Relaxed structures: Rh5Pt

In Rh5Pt, every Pt atom was replaced by Ru, Pd or Ir. Each began in the structure of Rh5Pt, and the atoms and the lattice relaxed within its symmetry.

Rh5Pt (P4/mmm), relaxed in MS-PBEl (VASP):
{"group": "P4/mmm", "cell": {"a": 2.694, "c": 11.456}, "sites": [["Pt", "1d", 0.5, 0.5, 0.5], ["Rh", "1a", 0, 0, 0], ["Rh", "2g", 0, 0, 0.3286], ["Rh", "2h", 0.5, 0.5, 0.1655]]}

Rh5Pt (P4/mmm), relaxed in rSCAN (VASP):
{"group": "P4/mmm", "cell": {"a": 2.703, "c": 11.503}, "sites": [["Pt", "1d", 0.5, 0.5, 0.5], ["Rh", "1a", 0, 0, 0], ["Rh", "2g", 0, 0, 0.3271], ["Rh", "2h", 0.5, 0.5, 0.1652]]}

Rh5Ru (P4/mmm), relaxed in PBEsol (our DFT code):
{"group": "P4/mmm", "cell": {"a": 2.668, "c": 11.355}, "sites": [["Rh", "1a", 0, 0, 0], ["Rh", "2g", 0, 0, 0.3363], ["Rh", "2h", 0.5, 0.5, 0.1658], ["Ru", "1d", 0.5, 0.5, 0.5]]}

Rh5Ru (P4/mmm), relaxed in MS-PBEl (VASP):
{"group": "P4/mmm", "cell": {"a": 2.678, "c": 11.401}, "sites": [["Rh", "1a", 0, 0, 0], ["Rh", "2g", 0, 0, 0.3364], ["Rh", "2h", 0.5, 0.5, 0.1656], ["Ru", "1d", 0.5, 0.5, 0.5]]}

Rh5Ru (P4/mmm), relaxed in rSCAN (VASP):
{"group": "P4/mmm", "cell": {"a": 2.682, "c": 11.421}, "sites": [["Rh", "1a", 0, 0, 0], ["Rh", "2g", 0, 0, 0.3367], ["Rh", "2h", 0.5, 0.5, 0.1658], ["Ru", "1d", 0.5, 0.5, 0.5]]}

Rh5Pd (P4/mmm), relaxed in MS-PBEl (VASP):
{"group": "P4/mmm", "cell": {"a": 2.692, "c": 11.449}, "sites": [["Pd", "1d", 0.5, 0.5, 0.5], ["Rh", "1a", 0, 0, 0], ["Rh", "2g", 0, 0, 0.328], ["Rh", "2h", 0.5, 0.5, 0.166]]}

Rh5Pd (P4/mmm), relaxed in rSCAN (VASP):
{"group": "P4/mmm", "cell": {"a": 2.698, "c": 11.485}, "sites": [["Pd", "1d", 0.5, 0.5, 0.5], ["Rh", "1a", 0, 0, 0], ["Rh", "2g", 0, 0, 0.3271], ["Rh", "2h", 0.5, 0.5, 0.1658]]}

Rh5Ir (P4/mmm), relaxed in r2SCAN (our DFT code):
{"group": "P4/mmm", "cell": {"a": 2.691, "c": 11.432}, "sites": [["Ir", "1d", 0.5, 0.5, 0.5], ["Rh", "1a", 0, 0, 0], ["Rh", "2g", 0, 0, 0.3338], ["Rh", "2h", 0.5, 0.5, 0.1655]]}

Rh5Ir (P4/mmm), relaxed in PBEsol (our DFT code):
{"group": "P4/mmm", "cell": {"a": 2.679, "c": 11.371}, "sites": [["Ir", "1d", 0.5, 0.5, 0.5], ["Rh", "1a", 0, 0, 0], ["Rh", "2g", 0, 0, 0.3336], ["Rh", "2h", 0.5, 0.5, 0.1655]]}

Rh5Ir (P4/mmm), relaxed in MS-PBEl (VASP):
{"group": "P4/mmm", "cell": {"a": 2.684, "c": 11.413}, "sites": [["Ir", "1d", 0.5, 0.5, 0.5], ["Rh", "1a", 0, 0, 0], ["Rh", "2g", 0, 0, 0.3344], ["Rh", "2h", 0.5, 0.5, 0.1657]]}

Rh5Ir (P4/mmm), relaxed in rSCAN (VASP):
{"group": "P4/mmm", "cell": {"a": 2.694, "c": 11.439}, "sites": [["Ir", "1d", 0.5, 0.5, 0.5], ["Rh", "1a", 0, 0, 0], ["Rh", "2g", 0, 0, 0.3335], ["Rh", "2h", 0.5, 0.5, 0.1654]]}
